Relaxed structures: BaCaTi2O6

In BaCaTi2O6, every Ti atom was replaced by Zr, Nb, Sn or Hf. Each began in the structure of BaCaTi2O6, and the atoms and the lattice relaxed within its symmetry.

BaCaZr2O6 (Amm2), unstable to distortion according to a learned potential, relaxed in PBEsol (VASP):
{"group": "Amm2", "cell": {"a": 4.123, "b": 8.161, "c": 8.419}, "sites": [["Ba", "2b", 0.5, 0, 0.965], ["Ca", "2b", 0.5, 0, 0.4034], ["O", "2a", 0, 0, 0.1912], ["O", "2a", 0, 0, 0.7666], ["O", "4d", 0, 0.2051, 0.4686], ["O", "4e", 0.5, 0.2341, 0.2321], ["Zr", "4d", 0, 0.2433, 0.7063]]}

BaCaHf2O6 (Amm2), held on the lattice of BaCaTi2O6, relaxed in PBEsol (VASP):
{"group": "Amm2", "cell": {"a": 3.84, "b": 7.667, "c": 8.488}, "sites": [["Ba", "2b", 0.5, 0, 0.9654], ["Ca", "2b", 0.5, 0, 0.4058], ["Hf", "4d", 0, 0.2392, 0.6949], ["O", "2a", 0, 0, 0.1903], ["O", "2a", 0, 0, 0.7748], ["O", "4d", 0, 0.1988, 0.4663], ["O", "4e", 0.5, 0.2405, 0.2406]]}
